Relaxed structures: Sn2Pb2GeSTe4

Biaxial strain was applied to Sn2Pb2GeSTe4 in the (001) plane. Positive strain is tensile. Indices refer to the conventional cell of the ordered crystal (Imm2). The atoms and the rest of the lattice relaxed, so that the only stress is the imposed one.

Sn2Pb2GeSTe4 (Imm2), -1% biaxial strain in the (001) plane, relaxed in r2SCAN (VASP):
{"group": "Imm2", "cell": {"a": 4.387, "b": 21.859, "c": 6.482}, "sites": [["Ge", "2b", 0, 0.5, 0.9655], ["Pb", "4d", 0, 0.0929, 0.0288], ["S", "2b", 0, 0.5, 0.6053], ["Sn", "4d", 0, 0.3046, 0.0108], ["Te", "4d", 0, 0.0945, 0.5353], ["Te", "4d", 0, 0.3017, 0.5471]]}

Sn2Pb2GeSTe4 (Imm2), -1% biaxial strain in the (001) plane, relaxed in PBEsol (GPAW):
{"group": "Imm2", "cell": {"a": 4.309, "b": 21.528, "c": 6.351}, "sites": [["Ge", "2b", 0, 0.5, 0.9704], ["Pb", "4d", 0, 0.092, 0.0301], ["S", "2b", 0, 0.5, 0.5959], ["Sn", "4d", 0, 0.3037, 0.0183], ["Te", "4d", 0, 0.0936, 0.5354], ["Te", "4d", 0, 0.301, 0.5405]]}

Sn2Pb2GeSTe4 (Imm2), -0.5% biaxial strain in the (001) plane, relaxed in r2SCAN (VASP):
{"group": "Imm2", "cell": {"a": 4.409, "b": 21.97, "c": 6.477}, "sites": [["Ge", "2b", 0, 0.5, 0.9646], ["Pb", "4d", 0, 0.0931, 0.0297], ["S", "2b", 0, 0.5, 0.6048], ["Sn", "4d", 0, 0.3048, 0.0108], ["Te", "4d", 0, 0.0946, 0.5353], ["Te", "4d", 0, 0.3018, 0.5471]]}

Sn2Pb2GeSTe4 (Imm2), -0.5% biaxial strain in the (001) plane, relaxed in PBEsol (GPAW):
{"group": "Imm2", "cell": {"a": 4.331, "b": 21.637, "c": 6.347}, "sites": [["Ge", "2a", 0, 0, 0.0303], ["Pb", "4d", 0, 0.4078, 0.9692], ["S", "2a", 0, 0, 0.4049], ["Sn", "4d", 0, 0.1963, 0.9816], ["Te", "4d", 0, 0.199, 0.4596], ["Te", "4d", 0, 0.4063, 0.4646]]}

Sn2Pb2GeSTe4 (Imm2), +0.5% biaxial strain in the (001) plane, relaxed in r2SCAN (VASP):
{"group": "Imm2", "cell": {"a": 4.453, "b": 22.191, "c": 6.472}, "sites": [["Ge", "2b", 0, 0.5, 0.9627], ["Pb", "4d", 0, 0.0938, 0.0311], ["S", "2b", 0, 0.5, 0.6044], ["Sn", "4d", 0, 0.3053, 0.0102], ["Te", "4d", 0, 0.095, 0.5354], ["Te", "4d", 0, 0.3022, 0.5472]]}

Sn2Pb2GeSTe4 (Imm2), +0.5% biaxial strain in the (001) plane, relaxed in PBEsol (GPAW):
{"group": "Imm2", "cell": {"a": 4.374, "b": 21.854, "c": 6.34}, "sites": [["Ge", "2b", 0, 0.5, 0.9685], ["Pb", "4d", 0, 0.0926, 0.0319], ["S", "2b", 0, 0.5, 0.5944], ["Sn", "4d", 0, 0.3039, 0.0185], ["Te", "4d", 0, 0.0939, 0.5353], ["Te", "4d", 0, 0.301, 0.5404]]}

Sn2Pb2GeSTe4 (Imm2), +1% biaxial strain in the (001) plane, relaxed in r2SCAN (VASP):
{"group": "Imm2", "cell": {"a": 4.475, "b": 22.301, "c": 6.471}, "sites": [["Ge", "2b", 0, 0.5, 0.9616], ["Pb", "4d", 0, 0.0942, 0.0317], ["S", "2b", 0, 0.5, 0.6043], ["Sn", "4d", 0, 0.3057, 0.01], ["Te", "4d", 0, 0.0952, 0.5355], ["Te", "4d", 0, 0.3024, 0.5474]]}

Sn2Pb2GeSTe4 (Imm2), +1% biaxial strain in the (001) plane, relaxed in PBEsol (GPAW):
{"group": "Imm2", "cell": {"a": 4.396, "b": 21.963, "c": 6.338}, "sites": [["Ge", "2b", 0, 0.5, 0.9678], ["Pb", "4d", 0, 0.0928, 0.0323], ["S", "2b", 0, 0.5, 0.5941], ["Sn", "4d", 0, 0.304, 0.0185], ["Te", "4d", 0, 0.094, 0.5353], ["Te", "4d", 0, 0.301, 0.5404]]}

Sn2Pb2GeSTe4 (Imm2), +1% biaxial strain in the (001) plane, other dimensions held, relaxed in r2SCAN (VASP):
{"group": "Imm2", "cell": {"a": 4.475, "b": 22.301, "c": 6.475}, "sites": [["Ge", "2b", 0, 0.5, 0.9615], ["Pb", "4d", 0, 0.0942, 0.0319], ["S", "2b", 0, 0.5, 0.6046], ["Sn", "4d", 0, 0.3057, 0.0095], ["Te", "4d", 0, 0.0952, 0.5356], ["Te", "4d", 0, 0.3024, 0.5475]]}

Sn2Pb2GeSTe4 (Imm2), +1% biaxial strain in the (001) plane, other dimensions held, relaxed in PBEsol (GPAW):
{"group": "Imm2", "cell": {"a": 4.396, "b": 21.963, "c": 6.343}, "sites": [["Ge", "2b", 0, 0.5, 0.9677], ["Pb", "4d", 0, 0.0928, 0.0323], ["S", "2b", 0, 0.5, 0.5943], ["Sn", "4d", 0, 0.304, 0.0183], ["Te", "4d", 0, 0.094, 0.5353], ["Te", "4d", 0, 0.301, 0.5406]]}
